Relaxed structures: Hf3Zr2CN4

Films of Hf3Zr2CN4 with (110) faces were cut to different thicknesses. Each has the bulk's composition, and bare surfaces. The in-plane lattice was held at the bulk's, and all atoms relaxed.

The (110) surface of Hf3Zr2CN4 (I4mm), 4.5 Å film, relaxed in PBEsol:
20
Lattice="11.6012 0 0 -0.8902 4.4568 0 0 0 15.2724" pbc="T T F"
C 6.275 3.571 6.45
N 0.014 0.003 6.533
N 4.42 0.883 6.48
Zr 6.681 1.334 6.549
N 8.974 1.793 6.536
N 1.743 2.665 6.522
Hf 2.237 0.447 6.582
Hf -0.432 2.231 6.576
Zr 4.015 3.119 6.573
Hf 8.472 4.01 6.58
Hf 0.013 0.003 8.697
Zr 4.46 0.891 8.699
Hf 8.917 1.781 8.693
N -0.431 2.231 8.739
Hf 1.792 2.675 8.69
Zr 6.236 3.563 8.724
N 8.529 4.021 8.736
N 2.188 0.437 8.751
C 6.72 1.342 8.823
N 3.975 3.111 8.793

The (110) surface of Hf3Zr2CN4 (I4mm), 4.5 Å film, relaxed in r2SCAN:
20
Lattice="11.6796 0.001 0 -0.8959 4.485 0 0 0 15.2724" pbc="T T F"
C 6.326 3.595 6.413
N 4.437 0.886 6.466
Zr 6.714 1.341 6.545
N 1.746 2.681 6.545
N 0.017 0.003 6.558
Hf 2.267 0.453 6.57
N 9.049 1.807 6.554
Hf -0.438 2.245 6.565
Zr 4.061 3.143 6.561
Hf 8.508 4.031 6.566
Hf 0.01 0.002 8.708
N 2.194 0.438 8.728
Zr 4.509 0.901 8.712
Hf 8.956 1.789 8.707
N -0.431 2.246 8.715
Hf 1.819 2.695 8.703
Zr 6.267 3.584 8.728
N 8.601 4.05 8.719
N 3.989 3.129 8.806
C 6.774 1.353 8.86

The (110) surface of Hf3Zr2CN4 (I4mm), 6.8 Å film, relaxed in PBEsol:
30
Lattice="11.6012 0 0 -0.8902 4.4568 0 0 0 17.5448" pbc="T T F"
N 0.021 0.004 6.446
N 4.401 0.879 6.431
C 6.275 3.571 6.38
N 8.99 1.796 6.477
N 1.733 2.664 6.454
Zr 6.696 1.337 6.553
Zr 4.024 3.121 6.61
Hf 8.476 4.01 6.638
Hf 2.232 0.446 6.659
Hf 11.154 2.228 6.662
Hf 0.007 0.001 8.772
N 2.229 0.445 8.772
Zr 4.484 0.896 8.772
C 6.71 1.34 8.772
Hf 8.898 1.777 8.772
N 11.144 2.226 8.772
Hf 1.788 2.674 8.772
N 3.998 3.116 8.772
Zr 6.24 3.564 8.772
N 8.498 4.015 8.772
Hf 2.232 0.446 10.886
Hf 11.154 2.228 10.883
Zr 4.024 3.121 10.935
Hf 8.476 4.01 10.907
Zr 6.696 1.337 10.992
N 0.021 0.004 11.098
N 4.401 0.879 11.114
N 8.99 1.796 11.068
N 1.733 2.664 11.091
C 6.275 3.571 11.165

The (110) surface of Hf3Zr2CN4 (I4mm), 6.8 Å film, relaxed in r2SCAN:
30
Lattice="11.6796 0.001 0 -0.8959 4.485 0 0 0 17.5448" pbc="T T F"
C 6.325 3.595 6.348
N 0.02 0.004 6.438
N 4.415 0.882 6.415
N 1.738 2.679 6.446
Zr 6.74 1.346 6.539
N 9.067 1.811 6.476
Hf 2.247 0.449 6.648
Zr 4.06 3.143 6.593
Hf 8.526 4.035 6.625
Hf -0.448 2.242 6.651
Hf 0.012 0.002 8.772
N 2.248 0.449 8.772
Zr 4.521 0.903 8.772
C 6.759 1.35 8.772
Hf 8.95 1.788 8.772
N 11.213 2.24 8.772
Hf 1.796 2.691 8.772
N 4.016 3.134 8.772
Zr 6.281 3.587 8.772
N 8.563 4.042 8.772
Hf 2.247 0.449 10.897
Hf -0.448 2.242 10.894
Hf 8.526 4.035 10.92
Zr 6.74 1.346 11.006
Zr 4.06 3.143 10.952
N 0.02 0.004 11.107
N 4.415 0.882 11.13
N 9.067 1.811 11.069
N 1.738 2.679 11.099
C 6.325 3.595 11.197

The (110) surface of Hf3Zr2CN4 (I4mm), 9.1 Å film, relaxed in PBEsol:
40
Lattice="11.6012 0 0 -0.8902 4.4568 0 0 0 19.8172" pbc="T T F"
C 6.277 3.571 6.376
N 0.017 0.003 6.513
N 4.398 0.878 6.48
Zr 6.697 1.338 6.534
N 8.994 1.796 6.525
N 1.739 2.665 6.51
Zr 4.03 3.122 6.602
Hf 8.47 4.009 6.635
Hf 2.237 0.447 6.66
Hf 11.153 2.228 6.666
N 2.239 0.447 8.723
C 6.713 1.341 8.694
N 11.13 2.223 8.728
N 3.98 3.112 8.706
N 8.512 4.018 8.718
Hf 0.018 0.004 8.846
Zr 4.496 0.898 8.832
Hf 8.892 1.776 8.835
Hf 1.768 2.67 8.84
Zr 6.242 3.564 8.8
Hf 2.213 0.442 10.977
Zr 6.687 1.336 11.018
Hf -0.428 2.232 10.972
Zr 4.051 3.126 10.985
Hf 8.447 4.005 10.982
N 4.425 0.884 11.112
N 8.957 1.789 11.099
N 1.794 2.676 11.095
C 6.267 3.569 11.123
N 10.685 4.452 11.09
Zr 4.475 0.894 13.216
Hf 8.915 1.781 13.183
Hf 1.792 2.675 13.157
Hf 10.708 4.456 13.151
N 2.184 0.436 13.307
N -0.428 2.232 13.304
N 3.953 3.107 13.337
Zr 6.252 3.566 13.283
N 8.549 4.025 13.292
C 6.722 1.343 13.441

The (110) surface of Hf3Zr2CN4 (I4mm), 9.1 Å film, relaxed in r2SCAN:
40
Lattice="11.6796 0.001 0 -0.8959 4.485 0 0 0 19.8172" pbc="T T F"
C 6.326 3.596 6.333
N 0.013 0.003 6.503
N 4.414 0.882 6.462
Zr 6.743 1.347 6.51
N 9.068 1.811 6.516
N 1.748 2.681 6.498
Hf 2.253 0.45 6.637
Hf 11.227 2.243 6.645
Zr 4.067 3.144 6.575
Hf 8.52 4.034 6.612
N 2.272 0.454 8.689
C 6.762 1.351 8.673
N 11.185 2.234 8.697
N 3.988 3.129 8.686
N 8.587 4.047 8.701
Zr 4.542 0.907 8.83
Hf 8.939 1.785 8.832
Hf 1.761 2.684 8.848
Zr 6.284 3.587 8.802
Hf 0.034 0.007 8.854
Hf 2.208 0.441 10.969
Zr 6.732 1.345 11.015
Hf -0.414 2.249 10.963
Zr 4.094 3.15 10.987
Hf 8.491 4.028 10.986
N 4.436 0.886 11.131
N 9.035 1.805 11.117
N 1.824 2.696 11.128
C 6.314 3.593 11.144
N 10.737 4.477 11.12
Zr 4.515 0.902 13.242
Hf 8.968 1.791 13.205
Hf 1.805 2.692 13.18
Hf 10.779 4.485 13.173
N 2.196 0.439 13.32
N -0.435 2.245 13.315
Zr 6.295 3.589 13.308
N 8.62 4.054 13.301
N 3.966 3.124 13.355
C 6.774 1.353 13.484
